Relaxed structures: Rh2ZnB

Films of Rh2ZnB with (110) faces were cut to different thicknesses. Each has the bulk's composition, and bare surfaces. Indices refer to the conventional cell of the ordered crystal (Cmcm). The in-plane lattice was held at the bulk's, and all atoms relaxed.

Rh2ZnB (Cmcm), relaxed in r2SCAN:
{"group": "Cmcm", "cell": {"a": 2.902, "b": 11.485, "c": 5.675}, "sites": [["B", "4c", 0, 0.2869, 0.75], ["Rh", "8f", 0, 0.1455, 0.5001], ["Zn", "4c", 0, 0.4981, 0.25]]}

Rh2ZnB (Cmcm), relaxed in PBEsol:
{"group": "Cmcm", "cell": {"a": 2.875, "b": 11.485, "c": 5.653}, "sites": [["B", "4c", 0, 0.2867, 0.75], ["Rh", "8f", 0, 0.1458, 0.5007], ["Zn", "4c", 0, 0.4983, 0.25]]}

The (110) surface of Rh2ZnB (Cmcm), 5.6 Å film, relaxed in r2SCAN:
16
Lattice="5.6742 0 0 0 5.9228 0 0 0 17.7647" pbc="T T F"
Rh 2.863 1.636 6.59
Rh 5.649 1.636 6.59
B 1.419 2.914 7.197
Zn 1.419 5.529 7.292
Zn 4.256 5.473 7.363
B 4.256 2.115 8.016
Rh 0.006 3.667 8.505
Rh 2.832 3.667 8.505
Rh 2.843 0.859 9.259
Rh 5.669 0.859 9.259
B 1.419 2.411 9.749
Zn 1.419 4.976 10.402
Zn 4.256 4.92 10.473
B 4.256 1.612 10.567
Rh 0.026 2.89 11.175
Rh 2.811 2.89 11.175

The (110) surface of Rh2ZnB (Cmcm), 5.6 Å film, relaxed in PBEsol:
16
Lattice="5.6527 0 0 0 5.9197 0 0 0 17.7647" pbc="T T F"
Rh 2.854 1.639 6.62
Rh 5.625 1.639 6.62
B 1.413 2.913 7.225
Zn 1.413 5.516 7.284
Zn 4.24 5.463 7.345
B 4.24 2.12 8.053
Rh 0.001 3.677 8.521
Rh 2.825 3.677 8.521
Rh 2.827 0.847 9.243
Rh 5.652 0.847 9.243
B 1.413 2.404 9.712
Zn 1.413 4.98 10.42
B 4.24 1.611 10.54
Zn 4.24 4.928 10.481
Rh 0.027 2.884 11.145
Rh 2.799 2.884 11.145

The (110) surface of Rh2ZnB (Cmcm), 8.4 Å film, relaxed in r2SCAN:
24
Lattice="5.6742 0 0 0 5.9228 0 0 0 20.5536" pbc="T T F"
Rh 2.866 1.579 6.592
Rh 5.645 1.579 6.592
B 1.419 2.836 7.185
Zn 1.419 5.52 7.321
Zn 4.256 5.466 7.37
B 4.256 2.08 8.024
Rh 2.84 3.65 8.479
Rh 5.672 3.65 8.479
Rh 2.838 0.927 9.273
Rh 5.673 0.927 9.273
B 1.419 2.486 9.72
Zn 1.419 4.9 10.26
Zn 4.256 4.85 10.294
B 4.256 1.342 10.833
Rh 0.001 2.9 11.28
Rh 2.836 2.9 11.28
Rh 0.003 0.177 12.074
Rh 2.834 0.177 12.074
B 1.419 1.748 12.53
Zn 4.256 4.23 13.232
Zn 1.419 4.284 13.184
B 4.256 0.991 13.369
Rh 0.029 2.249 13.962
Rh 2.808 2.249 13.962

The (110) surface of Rh2ZnB (Cmcm), 8.4 Å film, relaxed in PBEsol:
24
Lattice="5.6527 0 0 0 5.9197 0 0 0 20.5536" pbc="T T F"
Rh 2.856 1.568 6.626
Rh 5.623 1.568 6.626
B 1.413 2.819 7.221
Zn 1.413 5.502 7.335
Zn 4.24 5.452 7.38
B 4.24 2.072 8.06
Rh 2.833 3.642 8.499
Rh 5.646 3.642 8.499
Rh 0.003 0.923 9.282
Rh 2.824 0.923 9.282
B 1.413 2.481 9.721
Zn 1.413 4.893 10.261
Zn 4.24 4.852 10.293
B 4.24 1.344 10.832
Rh 2.829 2.902 11.271
Rh 5.65 2.902 11.271
Rh 0.007 0.183 12.055
Rh 2.82 0.183 12.055
B 1.413 1.753 12.494
Zn 4.24 4.243 13.218
Zn 1.413 4.293 13.173
B 4.24 1.006 13.333
Rh 0.03 2.258 13.928
Rh 2.796 2.258 13.928

The (110) surface of Rh2ZnB (Cmcm), 11.2 Å film, relaxed in r2SCAN:
32
Lattice="5.6742 0 0 0 5.9228 0 0 0 23.3424" pbc="T T F"
Rh 2.867 1.582 6.588
Rh 5.644 1.582 6.588
B 1.419 2.845 7.174
Zn 1.419 5.521 7.309
Zn 4.256 5.463 7.347
B 4.256 2.084 8.021
Rh 2.838 3.654 8.468
Rh 5.673 3.654 8.468
Rh 2.838 0.92 9.263
Rh 5.673 0.92 9.263
B 1.419 2.484 9.685
Zn 1.419 4.905 10.273
Zn 4.256 4.859 10.287
B 4.256 1.33 10.833
Rh 2.838 2.896 11.272
Rh 5.673 2.896 11.272
Rh 0.001 0.233 12.07
Rh 2.836 0.233 12.07
B 1.419 1.799 12.51
Zn 4.256 4.147 13.069
Zn 1.419 4.193 13.056
B 4.256 0.645 13.658
Rh 0.001 2.209 14.079
Rh 2.836 2.209 14.079
Rh 0.001 5.398 14.875
Rh 2.836 5.398 14.875
B 1.419 1.045 15.321
Zn 4.256 3.53 16.033
Zn 1.419 3.589 15.995
B 4.256 0.284 16.169
Rh 0.03 1.548 16.754
Rh 2.807 1.548 16.754

The (110) surface of Rh2ZnB (Cmcm), 11.2 Å film, relaxed in PBEsol:
32
Lattice="5.6527 0 0 0 5.9197 0 0 0 23.3424" pbc="T T F"
Rh 2.858 1.566 6.634
Rh 5.621 1.566 6.634
B 1.413 2.82 7.227
Zn 1.413 5.497 7.331
Zn 4.24 5.443 7.367
B 4.24 2.072 8.068
Rh 2.832 3.642 8.502
Rh 5.647 3.642 8.502
Rh 0.002 0.905 9.282
Rh 2.824 0.905 9.282
B 1.413 2.47 9.695
Zn 1.413 4.894 10.292
Zn 4.24 4.855 10.305
B 4.24 1.323 10.837
Rh 2.831 2.886 11.272
Rh 5.648 2.886 11.272
Rh 0.004 0.242 12.071
Rh 2.822 0.242 12.071
B 1.413 1.804 12.505
Zn 1.413 4.193 13.037
Zn 4.24 4.153 13.051
B 4.24 0.658 13.647
Rh 2.829 2.222 14.06
Rh 5.65 2.222 14.06
Rh 0.006 5.405 14.841
Rh 2.821 5.405 14.841
B 1.413 1.055 15.274
Zn 1.413 3.604 15.975
Zn 4.24 3.55 16.011
B 4.24 0.307 16.116
Rh 0.031 1.561 16.709
Rh 2.795 1.561 16.709

The (110) surface of Rh2ZnB (Cmcm), 13.9 Å film, relaxed in r2SCAN:
40
Lattice="5.6742 0 0 0 5.9228 0 0 0 26.1313" pbc="T T F"
Rh 2.868 1.589 6.577
Rh 5.643 1.589 6.577
B 1.419 2.85 7.163
Zn 1.419 5.534 7.298
Zn 4.256 5.478 7.34
B 4.256 2.093 8.009
Rh -0.001 3.667 8.448
Rh 2.838 3.667 8.448
Rh 2.838 0.93 9.258
Rh 5.674 0.93 9.258
B 1.419 2.501 9.667
Zn 1.419 4.91 10.259
Zn 4.256 4.865 10.271
B 4.256 1.335 10.825
Rh 0 2.9 11.26
Rh 2.838 2.9 11.26
Rh 0.002 0.229 12.06
Rh 2.835 0.229 12.06
B 1.419 1.801 12.471
Zn 1.419 4.199 13.069
Zn 4.256 4.155 13.062
B 4.256 0.629 13.66
Rh 2.839 2.202 14.071
Rh 5.672 2.202 14.071
Rh 0 5.454 14.871
Rh 2.837 5.454 14.871
B 1.419 1.096 15.306
Zn 4.256 3.444 15.872
Zn 1.419 3.488 15.861
B 4.256 5.852 16.465
Rh 0.001 1.5 16.873
Rh 2.836 1.5 16.873
Rh 0.001 4.686 17.683
Rh 2.837 4.686 17.683
B 1.419 0.338 18.122
Zn 4.256 2.82 18.834
Zn 1.419 2.876 18.791
B 4.256 5.503 18.969
Rh 0.031 0.842 19.554
Rh 2.806 0.842 19.554

The (110) surface of Rh2ZnB (Cmcm), 13.9 Å film, relaxed in PBEsol:
40
Lattice="5.6527 0 0 0 5.9197 0 0 0 26.1313" pbc="T T F"
Rh 2.858 1.568 6.635
Rh 5.621 1.568 6.635
B 1.413 2.82 7.226
Zn 1.413 5.504 7.334
Zn 4.24 5.452 7.372
B 4.24 2.074 8.07
Rh 2.831 3.648 8.495
Rh 5.648 3.648 8.495
Rh 0.003 0.911 9.289
Rh 2.823 0.911 9.289
B 1.413 2.481 9.692
Zn 1.413 4.892 10.288
Zn 4.24 4.854 10.3
B 4.24 1.323 10.842
Rh 2.83 2.885 11.273
Rh 5.649 2.885 11.273
Rh 0.005 0.227 12.071
Rh 2.821 0.227 12.071
B 1.413 1.796 12.475
Zn 1.413 4.194 13.068
Zn 4.24 4.155 13.063
B 4.24 0.633 13.656
Rh 2.831 2.202 14.06
Rh 5.648 2.202 14.06
Rh 0.004 5.464 14.858
Rh 2.822 5.464 14.858
B 1.413 1.106 15.289
Zn 1.413 3.495 15.832
Zn 4.24 3.457 15.843
B 4.24 5.868 16.44
Rh 2.829 1.519 16.842
Rh 5.65 1.519 16.842
Rh 0.005 4.701 17.637
Rh 2.822 4.701 17.637
B 1.413 0.356 18.062
Zn 4.24 2.845 18.798
Zn 1.413 2.898 18.759
B 4.24 5.529 18.905
Rh 0.032 0.861 19.497
Rh 2.794 0.861 19.497
